Computed properties of Ag10Zn2AsP (I4/mmm)

Ag10Zn2AsP was built from Pd5ZnP (P4/mmm) by replacing Pd by Ag, then replacing 50% of the P by As in an ordered pattern.

We optimised the atoms and lattice with plane-wave r2SCAN in our DFT code, keeping the symmetry. For comparison we relaxed it with the hybrid HSE06 (our DFT code) and PBEsol (our DFT code).

Computing times, on virtual CPUs of a shared Intel Xeon server
Method | k-points | One run
r2SCAN (our DFT code) | 6×6×6 | 2.9 min on 1 CPU
r2SCAN (VASP) | 6×6×6 | not given
PBEsol (our DFT code) | 6×6×6 | 97 s on 1 CPU
r2SCAN+SOC (our DFT code) | 6×6×6 | 3.8 min on 6 CPUs
HSE12s (our DFT code) | 6×6×6 | 1.9 min on 16 CPUs
HSE06 (our DFT code) | 6×6×6 | 1.9 min on 16 CPUs
One run is the wall time to compute the 14-atom cell from scratch, at fixed geometry with those k-points, plus any analysis of its bands, orbitals and charges, which differs between methods.

The formation energy's elemental references include orthorhombic P. HSE06 tends to make a metal's bands too wide and its moments too large, so a GGA is often nearer to measurement. The density of states is a broadened average over interpolated bands, and can be 20% or more from the value at the Fermi level itself.

data_Ag10Zn2AsP
_symmetry_space_group_name_H-M 'I4/mmm'
_symmetry_Int_Tables_number 139
_cell_length_a 6.137
_cell_length_b 6.137
_cell_length_c 13.297
_cell_angle_alpha 90
_cell_angle_beta 90
_cell_angle_gamma 90
loop_
_atom_site_label
_atom_site_fract_x
_atom_site_fract_y
_atom_site_fract_z
As1 0 0 0
P1 0 0 0.5
Zn1 0 0.5 0.25
Ag1 0 0 0.2449
Ag2 0.2556 0.2556 0.1149

Property | Method and value
Formation energy (eV/atom) | r2SCAN gives 0.090, HSE06 gives 0.066, PBEsol gives 0.076
Volume per atom (Å³) | r2SCAN gives 17.88, HSE06 gives 18.30, PBEsol gives 17.21
Bulk modulus (GPa) | PBEsol gives 99
Density of states within 0.4 eV of E_F (states/eV per atom) | r2SCAN gives 0.30, HSE06 gives 0.23, PBEsol gives 0.32
Shear modulus (GPa) | PBEsol gives 26
Debye temperature from elasticity (K) | PBEsol gives 220

It has no band gap in r2SCAN. It has none in HSE12s or HSE06 either.

At 0 K, PBEsol finds no imaginary vibration at the zone centre, though HSE06 finds a vibration that is very soft or unstable. In r2SCAN it is unstable against its elements.